Orthorhombic Zn3Se2Te from first principles

Zn3Se2Te was derived from Hg3Se2Te (Pmm2; itself made from HgSe by substitution) by replacing Hg by Zn.

We optimised the atoms and lattice with plane-wave PBEsol in our DFT code, keeping the symmetry. We then ran G0W0@PBEsol (VASP) on the result. For comparison we relaxed it with the machine-learned potential PET-OMat-S.

Computing times, on virtual CPUs of a shared AMD EPYC server
Method | k-points | One run
PBEsol (our DFT code) | 7×2×5 | 89 s on 1 CPU
r2SCAN (our DFT code) | 7×2×5 | 2.4 min on 1 CPU
M05 (VASP) | 4×1×3 | not given
HSE06 (VASP) | 4×1×3 | not given
G0W0@PBEsol (VASP) | 4×1×3 | not given
evGW@r2SCAN (VASP) | 2×1×2 | not given
PET-OMat-S | n/a | under 1 s on 1 CPU
One run is the wall time to compute the 12-atom cell from scratch, at fixed geometry with those k-points, plus any analysis of its bands, orbitals and charges, which differs between methods.

The G0W0@PBEsol gap is rough, as its basis and k-mesh aren't fully converged. Spin-orbit coupling is left out of the properties listed below, though the crystal holds Te.

The crystal is orthorhombic (Pmm2). Its primitive cell in fractional coordinates:
a, b, c = 4.092, 12.284, 5.761 Å; α, β, γ = 90°, 90°, 90°
Se 0.5 0 0.7518
Se 0.5 0.6599 0.7487
Se 0 0.5 0.2497
Se 0.5 0.3401 0.7487
Te 0 0.8285 0.2499
Te 0 0.1715 0.2499
Zn 0 0 0.9875
Zn 0.5 0.8306 0.5243
Zn 0 0.6559 0.9878
Zn 0.5 0.5 0.4894
Zn 0 0.3441 0.9878
Zn 0.5 0.1694 0.5243

Property | PBEsol | G0W0@PBEsol | PET-OMat-S
Band gap (eV) | 0.88 | 1.88 | n/a
Formation energy (eV/atom) | −0.561 | n/a | −0.616
Volume per atom (Å³) | 24.13 | n/a | 25.54
Bulk modulus (GPa) | 59 | n/a | 50
Harmonic-mean electron mass (m_e) | 0.086 | n/a | n/a

In PBEsol the gap is direct; the valence edge is mainly Te p and Se p; the conduction edge is mainly Zn s and Se s. evGW@r2SCAN tends to overestimate gaps. The self-consistent evGW@r2SCAN in the program VASP gives a band gap of 2.45 eV. M05 typically makes a semiconductor's gap 0.8 eV too wide. The hybrid M05 in the program VASP disagrees on the band gap, giving 2.91 eV.

At 0 K, PBEsol finds no imaginary vibration at the zone centre.